Relaxed structures: SiC

In SiC, every C atom was replaced by Ge or Sn. Each began in the structure of SiC, and the atoms and the lattice relaxed within its symmetry.

SiC (R3m), relaxed in MS1 (VASP):
{"group": "R3m", "cell": {"a": 3.085, "c": 52.985}, "sites": [["C", "3a", 0, 0, 0.1547], ["C", "3a", 0, 0, 0.3452], ["C", "3a", 0, 0, 0.4405], ["C", "3a", 0, 0, 0.5832], ["C", "3a", 0, 0, 0.7261], ["C", "3a", 0, 0, 0.869], ["C", "3a", 0, 0, 0.9643], ["Si", "3a", 0, 0, 0], ["Si", "3a", 0, 0, 0.1905], ["Si", "3a", 0, 0, 0.3809], ["Si", "3a", 0, 0, 0.4762], ["Si", "3a", 0, 0, 0.619], ["Si", "3a", 0, 0, 0.7619], ["Si", "3a", 0, 0, 0.9047]]}

SiGe (R3m), relaxed in r2SCAN (our DFT code):
{"group": "R3m", "cell": {"a": 3.917, "c": 67.343}, "sites": [["Ge", "3a", 0, 0, 0.0356], ["Ge", "3a", 0, 0, 0.131], ["Ge", "3a", 0, 0, 0.2739], ["Ge", "3a", 0, 0, 0.4168], ["Ge", "3a", 0, 0, 0.5594], ["Ge", "3a", 0, 0, 0.6548], ["Ge", "3a", 0, 0, 0.8452], ["Si", "3a", 0, 0, 0], ["Si", "3a", 0, 0, 0.0954], ["Si", "3a", 0, 0, 0.238], ["Si", "3a", 0, 0, 0.3809], ["Si", "3a", 0, 0, 0.5238], ["Si", "3a", 0, 0, 0.6192], ["Si", "3a", 0, 0, 0.8096]]}

SiGe (R3m), relaxed in MS1 (VASP):
{"group": "R3m", "cell": {"a": 3.916, "c": 67.259}, "sites": [["Ge", "3a", 0, 0, 0.1547], ["Ge", "3a", 0, 0, 0.3452], ["Ge", "3a", 0, 0, 0.4406], ["Ge", "3a", 0, 0, 0.5831], ["Ge", "3a", 0, 0, 0.7261], ["Ge", "3a", 0, 0, 0.869], ["Ge", "3a", 0, 0, 0.9642], ["Si", "3a", 0, 0, 0.1905], ["Si", "3a", 0, 0, 0.3809], ["Si", "3a", 0, 0, 0.4762], ["Si", "3a", 0, 0, 0.619], ["Si", "3a", 0, 0, 0.762], ["Si", "3a", 0, 0, 0.9046], ["Si", "3a", 0, 0, 0]]}

SiSn (R3m), relaxed in r2SCAN (our DFT code):
{"group": "R3m", "cell": {"a": 4.251, "c": 73.054}, "sites": [["Si", "3a", 0, 0, 0], ["Si", "3a", 0, 0, 0.0954], ["Si", "3a", 0, 0, 0.238], ["Si", "3a", 0, 0, 0.3809], ["Si", "3a", 0, 0, 0.5238], ["Si", "3a", 0, 0, 0.6192], ["Si", "3a", 0, 0, 0.8096], ["Sn", "3a", 0, 0, 0.0357], ["Sn", "3a", 0, 0, 0.131], ["Sn", "3a", 0, 0, 0.2739], ["Sn", "3a", 0, 0, 0.4168], ["Sn", "3a", 0, 0, 0.5594], ["Sn", "3a", 0, 0, 0.6548], ["Sn", "3a", 0, 0, 0.8452]]}

SiSn (R3m), relaxed in MS1 (VASP):
{"group": "R3m", "cell": {"a": 4.26, "c": 73.105}, "sites": [["Si", "3a", 0, 0, 0.1904], ["Si", "3a", 0, 0, 0.3808], ["Si", "3a", 0, 0, 0.4762], ["Si", "3a", 0, 0, 0.6191], ["Si", "3a", 0, 0, 0.762], ["Si", "3a", 0, 0, 0.9046], ["Si", "3a", 0, 0, 0], ["Sn", "3a", 0, 0, 0.1547], ["Sn", "3a", 0, 0, 0.3451], ["Sn", "3a", 0, 0, 0.4405], ["Sn", "3a", 0, 0, 0.5832], ["Sn", "3a", 0, 0, 0.7261], ["Sn", "3a", 0, 0, 0.8689], ["Sn", "3a", 0, 0, 0.9643]]}
